Relaxed structures: BaAg2GeSe4

In BaAg2GeSe4, one Ge atom in 4 was replaced by Ga or Sn. All runs used one cell of 32 atoms, in which the atoms and the lattice relaxed.

BaAg2GeSe4 (I222), relaxed in HSE06:
{"group": "I222", "cell": {"a": 7.043, "b": 7.426, "c": 8.372}, "sites": [["Ag", "4i", 0, 0, 0.3055], ["Ba", "2b", 0, 0.5, 0.5], ["Ge", "2d", 0, 0.5, 0], ["Se", "8k", 0.1924, 0.3136, 0.8385]]}

Ga substituting for Ge in BaAg2GeSe4 (I222), 1 in 4, relaxed in r2SCAN:
{"group": "F222", "cell": {"a": 14.102, "b": 14.689, "c": 16.552}, "sites": [["Ag", "16k", 0, 0.2498, 0.1601], ["Ag", "16k", 0.247, 0.005, 0.4085], ["Ba", "8g", 0, 0, 0.2526], ["Ba", "8h", 0.25, 0.25, 0.0036], ["Ga", "4c", 0.25, 0.25, 0.25], ["Ge", "4a", 0, 0, 0], ["Ge", "4b", 0, 0, 0.5], ["Ge", "4d", 0.25, 0.25, 0.75], ["Se", "16k", 0.0961, 0.0945, 0.0821], ["Se", "16k", 0.0976, 0.0956, 0.58], ["Se", "16k", 0.1511, 0.1535, 0.3317], ["Se", "16k", 0.1539, 0.1552, 0.832]]}

Ga substituting for Ge in BaAg2GeSe4 (I222), 1 in 4, relaxed in PBEsol:
{"group": "F222", "cell": {"a": 13.974, "b": 14.384, "c": 16.277}, "sites": [["Ag", "16k", 0.0001, 0.2492, 0.8404], ["Ag", "16k", 0.2472, 0.0041, 0.4086], ["Ba", "8g", 0, 0, 0.2527], ["Ba", "8h", 0.25, 0.25, 0.0036], ["Ga", "4c", 0.25, 0.25, 0.25], ["Ge", "4a", 0, 0, 0], ["Ge", "4b", 0, 0, 0.5], ["Ge", "4d", 0.25, 0.25, 0.75], ["Se", "16k", 0.0973, 0.0965, 0.084], ["Se", "16k", 0.0983, 0.0983, 0.5816], ["Se", "16k", 0.1502, 0.1516, 0.3331], ["Se", "16k", 0.1532, 0.1527, 0.8337]]}

Ga substituting for Ge in BaAg2GeSe4 (I222), 1 in 4, relaxed in HSE06:
{"group": "F222", "cell": {"a": 14.112, "b": 14.754, "c": 16.592}, "sites": [["Ag", "16k", 0.0003, 0.2499, 0.8437], ["Ag", "16k", 0.2469, 0.0052, 0.4028], ["Ba", "8g", 0, 0, 0.2529], ["Ba", "8h", 0.25, 0.25, 0.004], ["Ga", "4c", 0.25, 0.25, 0.25], ["Ge", "4a", 0, 0, 0], ["Ge", "4b", 0, 0, 0.5], ["Ge", "4d", 0.25, 0.25, 0.75], ["Se", "16k", 0.0957, 0.0935, 0.0823], ["Se", "16k", 0.0974, 0.0946, 0.5801], ["Se", "16k", 0.151, 0.1544, 0.3319], ["Se", "16k", 0.1543, 0.1561, 0.832]]}

Sn substituting for Ge in BaAg2GeSe4 (I222), 1 in 4, relaxed in r2SCAN:
{"group": "F222", "cell": {"a": 14.135, "b": 14.889, "c": 16.739}, "sites": [["Ag", "16k", 0.003, 0.2497, 0.6583], ["Ag", "16k", 0.249, 0.0006, 0.9106], ["Ba", "8g", 0, 0, 0.2508], ["Ba", "8h", 0.25, 0.25, 0.5019], ["Ge", "4a", 0, 0, 0], ["Ge", "4b", 0, 0, 0.5], ["Ge", "4d", 0.25, 0.25, 0.75], ["Se", "16k", 0.0962, 0.0936, 0.081], ["Se", "16k", 0.0973, 0.0933, 0.5804], ["Se", "16k", 0.1474, 0.1521, 0.338], ["Se", "16k", 0.1542, 0.1556, 0.8304], ["Sn", "4c", 0.25, 0.25, 0.25]]}

Sn substituting for Ge in BaAg2GeSe4 (I222), 1 in 4, relaxed in PBEsol:
{"group": "F222", "cell": {"a": 13.989, "b": 14.545, "c": 16.477}, "sites": [["Ag", "16k", 0.0027, 0.2499, 0.8412], ["Ag", "16k", 0.2486, 0.001, 0.9106], ["Ba", "8g", 0, 0, 0.2507], ["Ba", "8h", 0.25, 0.25, 0.5019], ["Ge", "4a", 0, 0, 0], ["Ge", "4b", 0, 0, 0.5], ["Ge", "4d", 0.25, 0.25, 0.75], ["Se", "16k", 0.0971, 0.0963, 0.0827], ["Se", "16k", 0.0982, 0.0959, 0.5823], ["Se", "16k", 0.1466, 0.1496, 0.3402], ["Se", "16k", 0.1533, 0.1528, 0.832], ["Sn", "4c", 0.25, 0.25, 0.25]]}

Sn substituting for Ge in BaAg2GeSe4 (I222), 1 in 4, relaxed in HSE06:
{"group": "F222", "cell": {"a": 14.128, "b": 14.97, "c": 16.807}, "sites": [["Ag", "16k", 0.0033, 0.2496, 0.6519], ["Ag", "16k", 0.249, 0.0006, 0.9064], ["Ba", "8g", 0, 0, 0.251], ["Ba", "8h", 0.25, 0.25, 0.5018], ["Ge", "4a", 0, 0, 0], ["Ge", "4b", 0, 0, 0.5], ["Ge", "4d", 0.25, 0.25, 0.75], ["Se", "16k", 0.0959, 0.0926, 0.0808], ["Se", "16k", 0.097, 0.0923, 0.5801], ["Se", "16k", 0.1477, 0.1531, 0.3377], ["Se", "16k", 0.1545, 0.1566, 0.8302], ["Sn", "4c", 0.25, 0.25, 0.25]]}
